Relaxed structures: C10H10Cl2HgN6O2

Hydrostatic pressure was applied to C10H10Cl2HgN6O2. The atoms and the lattice relaxed at each pressure.

C10H10Cl2HgN6O2 (P-1), relaxed in r2SCAN+D3(BJ) (our DFT code):
{"group": "P-1", "cell": {"a": 3.765, "b": 6.337, "c": 14.579, "alpha": 101.39, "beta": 91.73, "gamma": 97.2}, "sites": [["C", "2i", 0.2155, 0.8641, 0.5985], ["C", "2i", 0.3682, 0.757, 0.6706], ["C", "2i", 0.3738, 0.8599, 0.7642], ["C", "2i", 0.4007, 0.5264, 0.287], ["C", "2i", 0.4009, 0.4262, 0.1929], ["Cl", "2i", 0.1183, 0.2417, 0.9445], ["H", "2i", 0.1157, 0.8371, 0.4589], ["H", "2i", 0.2813, 0.0166, 0.7846], ["H", "2i", 0.306, 0.6828, 0.307], ["H", "2i", 0.3098, 0.5005, 0.1371], ["H", "2i", 0.3454, 0.6339, 0.4896], ["Hg", "1d", 0.5, 0, 0], ["N", "2i", 0.2254, 0.7683, 0.5093], ["N", "2i", 0.4853, 0.5649, 0.6446], ["N", "2i", 0.4884, 0.7677, 0.8319], ["O", "2i", 0.0803, 0.0332, 0.6252]]}

C10H10Cl2HgN6O2 (P-1), relaxed in r2SCAN+rVV10 (our DFT code):
{"group": "P-1", "cell": {"a": 3.736, "b": 6.323, "c": 14.512, "alpha": 101.53, "beta": 91.73, "gamma": 97.72}, "sites": [["C", "2i", 0.2171, 0.8647, 0.5986], ["C", "2i", 0.3701, 0.7579, 0.6711], ["C", "2i", 0.3759, 0.8616, 0.7652], ["C", "2i", 0.3994, 0.5257, 0.2863], ["C", "2i", 0.4, 0.4249, 0.1915], ["Cl", "2i", 0.1116, 0.2429, 0.9435], ["H", "2i", 0.1157, 0.8369, 0.4583], ["H", "2i", 0.284, 0.0189, 0.7858], ["H", "2i", 0.3045, 0.6824, 0.3064], ["H", "2i", 0.3088, 0.4992, 0.1355], ["H", "2i", 0.3465, 0.6335, 0.4891], ["Hg", "1d", 0.5, 0, 0], ["N", "2i", 0.2263, 0.7683, 0.5089], ["N", "2i", 0.4867, 0.5654, 0.6449], ["N", "2i", 0.4896, 0.7694, 0.8333], ["O", "2i", 0.0818, 0.034, 0.6256]]}

C10H10Cl2HgN6O2 (P-1), relaxed in HSE06+D3(BJ) (our DFT code):
{"group": "P-1", "cell": {"a": 3.82, "b": 6.349, "c": 14.65, "alpha": 101.08, "beta": 91.99, "gamma": 95.61}, "sites": [["C", "2i", 0.2118, 0.8634, 0.5983], ["C", "2i", 0.365, 0.7551, 0.6701], ["C", "2i", 0.3678, 0.8563, 0.763], ["C", "2i", 0.4, 0.5281, 0.2875], ["C", "2i", 0.4017, 0.4287, 0.1943], ["Cl", "2i", 0.1271, 0.2386, 0.9455], ["H", "2i", 0.1146, 0.8373, 0.4595], ["H", "2i", 0.2717, 0.0125, 0.7828], ["H", "2i", 0.3028, 0.6843, 0.3071], ["H", "2i", 0.3094, 0.504, 0.1389], ["H", "2i", 0.3432, 0.6336, 0.4909], ["Hg", "1d", 0.5, 0, 0], ["N", "2i", 0.2228, 0.7683, 0.5101], ["N", "2i", 0.4846, 0.564, 0.6448], ["N", "2i", 0.4851, 0.7641, 0.8301], ["O", "2i", 0.077, 0.0323, 0.6245]]}

C10H10Cl2HgN6O2 (P-1), relaxed in vdW-DF-cx (SIESTA):
{"group": "P-1", "cell": {"a": 3.704, "b": 6.444, "c": 14.367, "alpha": 101.36, "beta": 90.51, "gamma": 98.08}, "sites": [["C", "2i", 0.213, 0.8626, 0.5963], ["C", "2i", 0.3644, 0.8614, 0.7666], ["C", "2i", 0.3647, 0.7554, 0.6701], ["C", "2i", 0.4045, 0.5248, 0.2843], ["C", "2i", 0.4096, 0.4221, 0.187], ["Cl", "2i", 0.062, 0.24, 0.9391], ["H", "2i", 0.1069, 0.8438, 0.4531], ["H", "2i", 0.2651, 0.0204, 0.7871], ["H", "2i", 0.3053, 0.684, 0.3035], ["H", "2i", 0.3161, 0.4963, 0.1282], ["H", "2i", 0.3479, 0.6334, 0.4817], ["Hg", "1d", 0.5, 0, 0], ["N", "2i", 0.222, 0.769, 0.5041], ["N", "2i", 0.4768, 0.7724, 0.8377], ["N", "2i", 0.4846, 0.5628, 0.6435], ["O", "2i", 0.0763, 0.0331, 0.6255]]}

C10H10Cl2HgN6O2 (P-1), at 1.5 GPa, relaxed in r2SCAN+D3(BJ) (our DFT code):
{"group": "P-1", "cell": {"a": 3.666, "b": 6.182, "c": 14.213, "alpha": 101.2, "beta": 91.05, "gamma": 99.5}, "sites": [["C", "2i", 0.2173, 0.8617, 0.5983], ["C", "2i", 0.3715, 0.7548, 0.672], ["C", "2i", 0.378, 0.862, 0.7675], ["C", "2i", 0.399, 0.5317, 0.2835], ["C", "2i", 0.399, 0.428, 0.1872], ["Cl", "2i", 0.0901, 0.2471, 0.9389], ["H", "2i", 0.1116, 0.8356, 0.4561], ["H", "2i", 0.286, 0.0213, 0.7878], ["H", "2i", 0.302, 0.6899, 0.3033], ["H", "2i", 0.3055, 0.501, 0.1298], ["H", "2i", 0.3487, 0.6306, 0.4855], ["Hg", "1d", 0.5, 0, 0], ["N", "2i", 0.2241, 0.7649, 0.507], ["N", "2i", 0.4872, 0.5593, 0.646], ["N", "2i", 0.4897, 0.7689, 0.8371], ["O", "2i", 0.0816, 0.0332, 0.6264]]}

C10H10Cl2HgN6O2 (P-1), at 1.5 GPa, relaxed in r2SCAN+rVV10 (our DFT code):
{"group": "P-1", "cell": {"a": 3.639, "b": 6.192, "c": 14.208, "alpha": 101.41, "beta": 91.28, "gamma": 99.73}, "sites": [["C", "2i", 0.2194, 0.8628, 0.5985], ["C", "2i", 0.3734, 0.7559, 0.6723], ["C", "2i", 0.3804, 0.8633, 0.7679], ["C", "2i", 0.3981, 0.5306, 0.2831], ["C", "2i", 0.3991, 0.427, 0.1866], ["Cl", "2i", 0.0899, 0.2492, 0.9383], ["H", "2i", 0.1119, 0.8354, 0.4559], ["H", "2i", 0.2898, 0.0231, 0.7883], ["H", "2i", 0.3015, 0.689, 0.3028], ["H", "2i", 0.3064, 0.5, 0.129], ["H", "2i", 0.349, 0.6303, 0.4857], ["Hg", "1d", 0.5, 0, 0], ["N", "2i", 0.2251, 0.7651, 0.507], ["N", "2i", 0.4876, 0.5601, 0.6463], ["N", "2i", 0.4912, 0.7703, 0.8376], ["O", "2i", 0.0838, 0.0343, 0.6266]]}

C10H10Cl2HgN6O2 (P-1), at 1.5 GPa, relaxed in HSE06+D3(BJ) (our DFT code):
{"group": "P-1", "cell": {"a": 3.691, "b": 6.178, "c": 14.233, "alpha": 101.09, "beta": 91.11, "gamma": 98.19}, "sites": [["C", "2i", 0.2135, 0.862, 0.5988], ["C", "2i", 0.3673, 0.7537, 0.6724], ["C", "2i", 0.3713, 0.8603, 0.7673], ["C", "2i", 0.4006, 0.533, 0.2829], ["C", "2i", 0.4026, 0.4294, 0.1872], ["Cl", "2i", 0.0908, 0.2443, 0.94], ["H", "2i", 0.1101, 0.8357, 0.4569], ["H", "2i", 0.2769, 0.0199, 0.7874], ["H", "2i", 0.3028, 0.6919, 0.3024], ["H", "2i", 0.3096, 0.5036, 0.1299], ["H", "2i", 0.3454, 0.6297, 0.487], ["Hg", "1d", 0.5, 0, 0], ["N", "2i", 0.2212, 0.765, 0.5081], ["N", "2i", 0.4852, 0.7675, 0.8367], ["N", "2i", 0.4853, 0.5586, 0.6471], ["O", "2i", 0.0779, 0.0337, 0.6266]]}

C10H10Cl2HgN6O2 (P-1), at 3 GPa, relaxed in r2SCAN+D3(BJ) (our DFT code):
{"group": "P-1", "cell": {"a": 3.575, "b": 6.102, "c": 14.158, "alpha": 101.76, "beta": 91.79, "gamma": 100.46}, "sites": [["C", "2i", 0.2226, 0.863, 0.5983], ["C", "2i", 0.379, 0.7556, 0.6722], ["C", "2i", 0.3862, 0.8647, 0.7683], ["C", "2i", 0.391, 0.5343, 0.2832], ["C", "2i", 0.3948, 0.43, 0.1862], ["Cl", "2i", 0.0924, 0.2536, 0.9366], ["H", "2i", 0.1085, 0.835, 0.4552], ["H", "2i", 0.2911, 0.6934, 0.3032], ["H", "2i", 0.2968, 0.0269, 0.789], ["H", "2i", 0.3031, 0.5039, 0.1284], ["H", "2i", 0.3493, 0.6279, 0.4841], ["Hg", "1d", 0.5, 0, 0], ["N", "2i", 0.2248, 0.764, 0.5063], ["N", "2i", 0.4939, 0.5574, 0.646], ["N", "2i", 0.4944, 0.7695, 0.8381], ["O", "2i", 0.0868, 0.0368, 0.6269]]}

C10H10Cl2HgN6O2 (P-1), at 3 GPa, relaxed in rVV10 (our DFT code):
{"group": "P-1", "cell": {"a": 3.635, "b": 6.08, "c": 14.215, "alpha": 101.6, "beta": 91.11, "gamma": 100.73}, "sites": [["C", "2i", 0.2187, 0.8613, 0.5985], ["C", "2i", 0.3758, 0.7534, 0.6719], ["C", "2i", 0.3826, 0.8631, 0.7681], ["C", "2i", 0.3911, 0.5377, 0.2837], ["C", "2i", 0.3929, 0.4323, 0.1867], ["Cl", "2i", 0.093, 0.2585, 0.9344], ["H", "2i", 0.1072, 0.8357, 0.4552], ["H", "2i", 0.2902, 0.6976, 0.3038], ["H", "2i", 0.2904, 0.0254, 0.7892], ["H", "2i", 0.2974, 0.5057, 0.129], ["H", "2i", 0.3506, 0.6278, 0.4826], ["Hg", "1d", 0.5, 0, 0], ["N", "2i", 0.2229, 0.7635, 0.5061], ["N", "2i", 0.4923, 0.5539, 0.6453], ["N", "2i", 0.4942, 0.7682, 0.838], ["O", "2i", 0.0796, 0.0359, 0.6279]]}

C10H10Cl2HgN6O2 (P-1), at 3 GPa, relaxed in r2SCAN+rVV10 (our DFT code):
{"group": "P-1", "cell": {"a": 3.555, "b": 6.116, "c": 14.119, "alpha": 101.82, "beta": 91.73, "gamma": 100.64}, "sites": [["C", "2i", 0.2235, 0.8633, 0.5983], ["C", "2i", 0.3801, 0.7563, 0.6724], ["C", "2i", 0.3887, 0.8663, 0.7687], ["C", "2i", 0.3914, 0.5331, 0.2827], ["C", "2i", 0.3942, 0.4282, 0.1854], ["Cl", "2i", 0.091, 0.2549, 0.9361], ["H", "2i", 0.1081, 0.8348, 0.4548], ["H", "2i", 0.2921, 0.6925, 0.3026], ["H", "2i", 0.3006, 0.0288, 0.7894], ["H", "2i", 0.3025, 0.5017, 0.1272], ["H", "2i", 0.3498, 0.6279, 0.4839], ["Hg", "1d", 0.5, 0, 0], ["N", "2i", 0.2251, 0.7641, 0.5061], ["N", "2i", 0.4935, 0.5579, 0.6462], ["N", "2i", 0.4963, 0.7714, 0.8389], ["O", "2i", 0.0879, 0.0371, 0.6271]]}

C10H10Cl2HgN6O2 (P-1), at 3 GPa, relaxed in HSE06+D3(BJ) (our DFT code):
{"group": "P-1", "cell": {"a": 3.611, "b": 6.062, "c": 14.149, "alpha": 101.53, "beta": 91.74, "gamma": 99.63}, "sites": [["C", "2i", 0.2182, 0.8625, 0.5986], ["C", "2i", 0.375, 0.754, 0.6725], ["C", "2i", 0.3786, 0.8625, 0.7682], ["C", "2i", 0.3907, 0.5359, 0.2828], ["C", "2i", 0.3958, 0.4316, 0.1862], ["Cl", "2i", 0.0912, 0.2504, 0.9376], ["H", "2i", 0.1071, 0.8352, 0.4558], ["H", "2i", 0.2839, 0.0243, 0.7887], ["H", "2i", 0.2885, 0.6956, 0.3025], ["H", "2i", 0.302, 0.5061, 0.1285], ["H", "2i", 0.3471, 0.6272, 0.4851], ["Hg", "1d", 0.5, 0, 0], ["N", "2i", 0.222, 0.7639, 0.5071], ["N", "2i", 0.4899, 0.7676, 0.8379], ["N", "2i", 0.4939, 0.5564, 0.6467], ["O", "2i", 0.0824, 0.0366, 0.6271]]}

C10H10Cl2HgN6O2 (P-1), at 4.5 GPa, relaxed in r2SCAN+D3(BJ) (our DFT code):
{"group": "P-1", "cell": {"a": 3.514, "b": 6.03, "c": 14.094, "alpha": 102.05, "beta": 92.16, "gamma": 101.23}, "sites": [["C", "2i", 0.2253, 0.8634, 0.5981], ["C", "2i", 0.3833, 0.536, 0.2831], ["C", "2i", 0.3846, 0.7561, 0.6723], ["C", "2i", 0.388, 0.4307, 0.1856], ["C", "2i", 0.3931, 0.8673, 0.7688], ["Cl", "2i", 0.0974, 0.2588, 0.9353], ["H", "2i", 0.1051, 0.8346, 0.4544], ["H", "2i", 0.2799, 0.6957, 0.3031], ["H", "2i", 0.2949, 0.5045, 0.1274], ["H", "2i", 0.3042, 0.0313, 0.7899], ["H", "2i", 0.3504, 0.6262, 0.4827], ["Hg", "1d", 0.5, 0, 0], ["N", "2i", 0.2242, 0.7631, 0.5057], ["N", "2i", 0.4994, 0.5558, 0.6458], ["N", "2i", 0.4999, 0.2294, 0.1611], ["O", "2i", 0.0887, 0.039, 0.6273]]}

C10H10Cl2HgN6O2 (P-1), at 4.5 GPa, relaxed in rVV10 (our DFT code):
{"group": "P-1", "cell": {"a": 3.569, "b": 6.013, "c": 14.172, "alpha": 101.99, "beta": 91.64, "gamma": 101.5}, "sites": [["C", "2i", 0.2226, 0.8623, 0.5984], ["C", "2i", 0.3823, 0.5385, 0.2836], ["C", "2i", 0.3824, 0.7546, 0.672], ["C", "2i", 0.3851, 0.432, 0.186], ["C", "2i", 0.3904, 0.8663, 0.7687], ["Cl", "2i", 0.0997, 0.2637, 0.9332], ["H", "2i", 0.1043, 0.8353, 0.4546], ["H", "2i", 0.2779, 0.6988, 0.3037], ["H", "2i", 0.2879, 0.5052, 0.1281], ["H", "2i", 0.2986, 0.0305, 0.79], ["H", "2i", 0.3521, 0.6262, 0.4815], ["Hg", "1d", 0.5, 0, 0], ["N", "2i", 0.2232, 0.7628, 0.5056], ["N", "2i", 0.4988, 0.5531, 0.6452], ["N", "2i", 0.4994, 0.2299, 0.1613], ["O", "2i", 0.0832, 0.0387, 0.6283]]}

C10H10Cl2HgN6O2 (P-1), at 4.5 GPa, relaxed in r2SCAN+rVV10 (our DFT code):
{"group": "P-1", "cell": {"a": 3.494, "b": 6.049, "c": 14.055, "alpha": 102.12, "beta": 92.14, "gamma": 101.34}, "sites": [["C", "2i", 0.2267, 0.8638, 0.5982], ["C", "2i", 0.3833, 0.5345, 0.2823], ["C", "2i", 0.386, 0.757, 0.6726], ["C", "2i", 0.3873, 0.4285, 0.1845], ["C", "2i", 0.3958, 0.8689, 0.7694], ["Cl", "2i", 0.096, 0.2599, 0.9346], ["H", "2i", 0.1049, 0.8344, 0.454], ["H", "2i", 0.2806, 0.6944, 0.3022], ["H", "2i", 0.2943, 0.5017, 0.126], ["H", "2i", 0.3081, 0.0332, 0.7903], ["H", "2i", 0.3511, 0.6262, 0.4825], ["Hg", "1d", 0.5, 0, 0], ["N", "2i", 0.2248, 0.7631, 0.5054], ["N", "2i", 0.4981, 0.2273, 0.1602], ["N", "2i", 0.4995, 0.5566, 0.6461], ["O", "2i", 0.0906, 0.0394, 0.6275]]}

C10H10Cl2HgN6O2 (P-1), at 4.5 GPa, relaxed in HSE06+D3(BJ) (our DFT code):
{"group": "P-1", "cell": {"a": 3.538, "b": 6.009, "c": 14.048, "alpha": 101.7, "beta": 91.53, "gamma": 100.4}, "sites": [["C", "2i", 0.2197, 0.8626, 0.5983], ["C", "2i", 0.378, 0.7541, 0.6725], ["C", "2i", 0.3841, 0.8652, 0.7688], ["C", "2i", 0.3884, 0.538, 0.2824], ["C", "2i", 0.3917, 0.4315, 0.1852], ["Cl", "2i", 0.0937, 0.2561, 0.9361], ["H", "2i", 0.1043, 0.8347, 0.4548], ["H", "2i", 0.2858, 0.6989, 0.3022], ["H", "2i", 0.2913, 0.029, 0.7894], ["H", "2i", 0.2966, 0.5054, 0.127], ["H", "2i", 0.3484, 0.6256, 0.4835], ["Hg", "1d", 0.5, 0, 0], ["N", "2i", 0.2212, 0.7628, 0.5063], ["N", "2i", 0.4949, 0.5542, 0.6466], ["N", "2i", 0.4949, 0.7696, 0.8389], ["O", "2i", 0.0831, 0.0381, 0.6275]]}

C10H10Cl2HgN6O2 (P-1), at 6 GPa, relaxed in r2SCAN+D3(BJ) (our DFT code):
{"group": "P-1", "cell": {"a": 3.46, "b": 5.982, "c": 14.019, "alpha": 99.44, "beta": 96.82, "gamma": 101.74}, "sites": [["C", "2i", 0.0941, 0.254, 0.7173], ["C", "2i", 0.1972, 0.2455, 0.8153], ["C", "2i", 0.2824, 0.9153, 0.6724], ["C", "2i", 0.369, 0.8991, 0.7694], ["C", "2i", 0.3695, 0.7339, 0.598], ["Cl", "2i", 0.1667, 0.3288, 0.066], ["H", "2i", 0.0316, 0.6058, 0.3027], ["H", "2i", 0.1296, 0.8567, 0.4816], ["H", "2i", 0.1616, 0.3774, 0.8739], ["H", "2i", 0.3511, 0.6195, 0.4537], ["H", "2i", 0.478, 0.7547, 0.7906], ["Hg", "1d", 0.5, 0, 0], ["N", "2i", 0.1417, 0.0908, 0.6458], ["N", "2i", 0.2806, 0.7426, 0.5051], ["N", "2i", 0.3338, 0.0672, 0.8397], ["O", "2i", 0.4639, 0.4135, 0.3723]]}

C10H10Cl2HgN6O2 (P-1), at 6 GPa, relaxed in rVV10 (our DFT code):
{"group": "P-1", "cell": {"a": 3.51, "b": 5.974, "c": 14.111, "alpha": 77.88, "beta": 82.9, "gamma": 78.0}, "sites": [["C", "2i", 0.2255, 0.7355, 0.4017], ["C", "2i", 0.3767, 0.7442, 0.7168], ["C", "2i", 0.3805, 0.7536, 0.8148], ["C", "2i", 0.3873, 0.9166, 0.3278], ["C", "2i", 0.3967, 0.9001, 0.2308], ["Cl", "2i", 0.1022, 0.6648, 0.0681], ["H", "2i", 0.1018, 0.619, 0.5461], ["H", "2i", 0.2696, 0.6037, 0.6968], ["H", "2i", 0.2827, 0.6226, 0.8731], ["H", "2i", 0.3062, 0.7559, 0.2093], ["H", "2i", 0.3534, 0.8554, 0.5196], ["Hg", "1d", 0.5, 0, 0], ["N", "2i", 0.2231, 0.7429, 0.4949], ["N", "2i", 0.4952, 0.9323, 0.8395], ["N", "2i", 0.4969, 0.9073, 0.6453], ["O", "2i", 0.0857, 0.5879, 0.3714]]}

C10H10Cl2HgN6O2 (P-1), at 6 GPa, relaxed in r2SCAN+rVV10 (our DFT code):
{"group": "P-1", "cell": {"a": 3.442, "b": 6.002, "c": 13.976, "alpha": 99.49, "beta": 96.71, "gamma": 101.82}, "sites": [["C", "2i", 0.0946, 0.2532, 0.7181], ["C", "2i", 0.1973, 0.2442, 0.8164], ["C", "2i", 0.2813, 0.9148, 0.6727], ["C", "2i", 0.3671, 0.8981, 0.7699], ["C", "2i", 0.3682, 0.7336, 0.5981], ["Cl", "2i", 0.1668, 0.3306, 0.0667], ["H", "2i", 0.0304, 0.6063, 0.3018], ["H", "2i", 0.129, 0.8566, 0.4813], ["H", "2i", 0.1619, 0.376, 0.8753], ["H", "2i", 0.351, 0.6193, 0.4533], ["H", "2i", 0.4749, 0.7533, 0.791], ["Hg", "1d", 0.5, 0, 0], ["N", "2i", 0.1419, 0.0904, 0.6462], ["N", "2i", 0.28, 0.7424, 0.5049], ["N", "2i", 0.3329, 0.0659, 0.8406], ["O", "2i", 0.4656, 0.4137, 0.3721]]}

C10H10Cl2HgN6O2 (P-1), at 6 GPa, relaxed in HSE06+D3(BJ) (our DFT code):
{"group": "P-1", "cell": {"a": 3.479, "b": 5.956, "c": 13.994, "alpha": 101.98, "beta": 91.87, "gamma": 101.06}, "sites": [["C", "2i", 0.2235, 0.8633, 0.5982], ["C", "2i", 0.3807, 0.5388, 0.2822], ["C", "2i", 0.3843, 0.7552, 0.6726], ["C", "2i", 0.3852, 0.4314, 0.1845], ["C", "2i", 0.3918, 0.8681, 0.7693], ["Cl", "2i", 0.0977, 0.2604, 0.9349], ["H", "2i", 0.1016, 0.8342, 0.4541], ["H", "2i", 0.2755, 0.7001, 0.302], ["H", "2i", 0.2897, 0.5052, 0.1259], ["H", "2i", 0.3, 0.0335, 0.7902], ["H", "2i", 0.3497, 0.6241, 0.4822], ["Hg", "1d", 0.5, 0, 0], ["N", "2i", 0.2215, 0.7621, 0.5057], ["N", "2i", 0.4991, 0.2288, 0.1605], ["N", "2i", 0.4992, 0.4465, 0.3535], ["O", "2i", 0.0865, 0.0404, 0.6278]]}

C10H10Cl2HgN6O2 (P-1), at 6 GPa, relaxed in vdW-DF-cx (SIESTA):
{"group": "P-1", "cell": {"a": 3.41, "b": 6.014, "c": 14.025, "alpha": 99.04, "beta": 96.92, "gamma": 102.23}, "sites": [["C", "2i", 0.0835, 0.2543, 0.7161], ["C", "2i", 0.1908, 0.2451, 0.8162], ["C", "2i", 0.279, 0.9146, 0.6709], ["C", "2i", 0.3704, 0.7323, 0.5966], ["C", "2i", 0.3709, 0.8971, 0.7698], ["Cl", "2i", 0.1705, 0.3367, 0.067], ["H", "2i", 0.0511, 0.6019, 0.3039], ["H", "2i", 0.1192, 0.8511, 0.4748], ["H", "2i", 0.1481, 0.3792, 0.8765], ["H", "2i", 0.3584, 0.6083, 0.4505], ["H", "2i", 0.4913, 0.7501, 0.792], ["Hg", "1d", 0.5, 0, 0], ["N", "2i", 0.1325, 0.0911, 0.6429], ["N", "2i", 0.2835, 0.7386, 0.5019], ["N", "2i", 0.335, 0.0657, 0.8416], ["O", "2i", 0.4571, 0.4157, 0.3712]]}
